Relaxed structures: LaAsO4

One point defect at a time was put into LaAsO4: O vacancy (site 4 of 4); As vacancy. The perfect cell has 24 atoms. Its lattice was held, and the atoms relaxed.

LaAsO4 (P21/c), relaxed in HSE06:
{"group": "P2_1/c", "cell": {"a": 6.781, "b": 7.236, "c": 8.428, "beta": 126.15}, "sites": [["As", "4e", 0.308, 0.6618, 0.196], ["La", "4e", 0.1871, 0.1531, 0.2833], ["O", "4e", 0.108, 0.6608, 0.6099], ["O", "4e", 0.1763, 0.0019, 0.7464], ["O", "4e", 0.3438, 0.605, 0.0204], ["O", "4e", 0.4019, 0.2129, 0.1198]]}

LaAsO4 (P21/c), relaxed in PBEsol:
{"group": "P2_1/c", "cell": {"a": 6.737, "b": 7.199, "c": 8.387, "beta": 126.13}, "sites": [["As", "4e", 0.3086, 0.6634, 0.1956], ["La", "4e", 0.1837, 0.1541, 0.2829], ["O", "4e", 0.1028, 0.6584, 0.6086], ["O", "4e", 0.1759, 0.0035, 0.7468], ["O", "4e", 0.3441, 0.6091, 0.0161], ["O", "4e", 0.3961, 0.2145, 0.1186]]}

LaAsO4 (P21/c), relaxed in r2SCAN:
{"group": "P2_1/c", "cell": {"a": 6.776, "b": 7.234, "c": 8.448, "beta": 126.31}, "sites": [["As", "4e", 0.3093, 0.6632, 0.1957], ["La", "4e", 0.183, 0.1544, 0.2824], ["O", "4e", 0.1067, 0.6596, 0.6103], ["O", "4e", 0.1786, 0.0021, 0.7466], ["O", "4e", 0.3418, 0.6086, 0.0175], ["O", "4e", 0.3988, 0.2138, 0.1194]]}

A neutral O vacancy (site 4 of 4) in LaAsO4 (P21/c), 24-atom cell, relaxed in HSE06:
23
Lattice="-6.7814 0 -0.013 -1.7965 0 -6.8082 0 -7.236 0" pbc="T T T"
O -6.333 -3.071 -6.605
O -8.294 -1.159 -6.114
As -7.462 -2.486 -5.493
La -4.16 -2.527 -5.299
O -1.85 -3.64 -5.118
As -5.463 -6.037 -4.981
O -4.243 -0.072 -4.952
La -2.107 -6.149 -4.807
O -6.424 -2.112 -4.229
O -4.433 -4.849 -4.136
O -6.58 -6.457 -3.699
O -2.077 -0.771 -3.232
O -2.12 -5.171 -2.559
O -4.142 -2.411 -2.61
As -3.186 -1.146 -2.02
La -6.638 -1.031 -2.021
O -6.751 -3.534 -1.713
O -4.312 -7.188 -1.64
La -4.44 -4.7 -1.65
As -1.064 -4.748 -1.318
O -6.825 -5.98 -0.755
O -2.134 -1.514 -0.775
O -2.199 -4.396 -0.131

A neutral O vacancy (site 4 of 4) in LaAsO4 (P21/c), 24-atom cell, relaxed in PBEsol:
23
Lattice="-6.7374 0 -0.0099 -1.7819 0 -6.7769 0 -7.1992 0" pbc="T T T"
O -6.255 -3.033 -6.593
O -8.263 -1.131 -6.091
As -7.403 -2.462 -5.47
La -4.108 -2.503 -5.263
O -1.836 -3.639 -5.1
As -5.448 -5.984 -4.967
O -4.221 -0.075 -4.938
La -2.107 -6.112 -4.8
O -6.353 -2.088 -4.196
O -4.388 -4.8 -4.112
O -6.559 -6.399 -3.654
O -2.053 -0.798 -3.255
O -2.134 -5.159 -2.554
O -4.153 -2.408 -2.604
As -3.16 -1.151 -2.01
La -6.582 -1.028 -2.008
O -6.699 -3.505 -1.705
O -4.287 -7.144 -1.601
La -4.428 -4.685 -1.639
As -1.062 -4.735 -1.307
O -2.078 -1.524 -0.77
O -6.746 -5.963 -0.735
O -2.208 -4.41 -0.099

A neutral O vacancy (site 4 of 4) in LaAsO4 (P21/c), 24-atom cell, relaxed in r2SCAN:
23
Lattice="-6.7763 0 0.0039 -1.7782 0 -6.8066 0 -7.234 0" pbc="T T T"
O -6.303 -3.037 -6.613
O -8.292 -1.155 -6.091
As -7.43 -2.477 -5.479
La -4.115 -2.511 -5.282
O -1.811 -3.648 -5.112
As -5.473 -6.016 -4.969
O -4.251 -0.061 -4.956
La -2.105 -6.14 -4.82
O -6.389 -2.096 -4.214
O -4.422 -4.828 -4.133
O -6.564 -6.431 -3.655
O -2.077 -0.8 -3.256
O -2.131 -5.189 -2.551
O -4.146 -2.419 -2.6
As -3.171 -1.158 -2.016
La -6.614 -1.039 -1.999
O -6.754 -3.536 -1.706
O -4.293 -7.191 -1.617
La -4.453 -4.711 -1.639
As -1.069 -4.757 -1.313
O -2.104 -1.525 -0.775
O -6.806 -5.986 -0.731
O -2.194 -4.415 -0.106

A neutral As vacancy in LaAsO4 (P21/c), 24-atom cell, spin-polarized, relaxed in HSE06:
23
Lattice="-6.7814 0 -0.013 -1.7965 0 -6.8082 0 -7.236 0" pbc="T T T"
O -1.853 -1.033 -6.179
O -6.313 -5.709 -6.007
O -6.32 -2.868 -6.022
O -1.473 -3.716 -5.362
La -3.574 -2.302 -5.345
O -4.181 -7.208 -5.004
La -1.808 -6.321 -4.989
O -7.11 -3.087 -5.023
As -5.36 -6.064 -4.669
O -4.575 -4.752 -3.982
O -6.541 -6.723 -3.648
O -2.154 -0.948 -3.32
O -2.14 -5.114 -2.568
O -4.319 -2.357 -2.475
As -3.268 -1.098 -2.065
O -4.332 -7.067 -1.785
O -6.754 -3.451 -1.804
La -6.667 -0.999 -1.639
La -4.423 -4.667 -1.427
As -1.077 -4.642 -1.363
O -6.831 -5.866 -0.815
O -2.28 -1.428 -0.766
O -2.123 -4.211 -0.108

A neutral As vacancy in LaAsO4 (P21/c), 24-atom cell, spin-polarized, relaxed in PBEsol:
23
Lattice="-6.7374 0 -0.0099 -1.7819 0 -6.7769 0 -7.1992 0" pbc="T T T"
O -6.239 -2.842 -6.05
O -1.846 -1.041 -6.134
O -6.293 -5.685 -5.988
O -1.459 -3.701 -5.363
La -3.574 -2.319 -5.29
La -1.816 -6.283 -4.961
O -7.036 -3.077 -5.018
O -4.158 -0.003 -4.945
As -5.324 -6.012 -4.635
O -4.491 -4.685 -3.99
O -6.523 -6.622 -3.58
O -2.089 -0.952 -3.304
O -2.157 -5.098 -2.572
O -4.311 -2.346 -2.508
As -3.242 -1.09 -2.059
O -4.318 -7.013 -1.773
O -6.69 -3.437 -1.815
La -6.622 -0.996 -1.619
La -4.402 -4.629 -1.405
As -1.074 -4.631 -1.362
O -6.771 -5.855 -0.783
O -2.259 -1.439 -0.739
O -2.13 -4.213 -0.088

A neutral As vacancy in LaAsO4 (P21/c), 24-atom cell, spin-polarized, relaxed in r2SCAN:
23
Lattice="-6.7763 0 0.0039 -1.7782 0 -6.8066 0 -7.234 0" pbc="T T T"
O -1.847 -1.036 -6.16
O -6.267 -2.841 -6.051
O -6.312 -5.703 -6
O -1.439 -3.707 -5.374
La -3.583 -2.328 -5.304
O -4.195 -7.227 -4.98
La -1.828 -6.304 -4.984
O -7.057 -3.078 -5.02
As -5.353 -6.049 -4.658
O -4.525 -4.733 -4.007
O -6.536 -6.661 -3.602
O -2.121 -0.944 -3.302
O -2.148 -5.103 -2.572
O -4.319 -2.352 -2.511
As -3.258 -1.104 -2.059
O -4.316 -7.063 -1.767
O -6.742 -3.458 -1.797
La -6.657 -1.003 -1.613
La -4.422 -4.659 -1.411
As -1.074 -4.651 -1.362
O -6.816 -5.876 -0.795
O -2.288 -1.475 -0.752
O -2.109 -4.251 -0.079
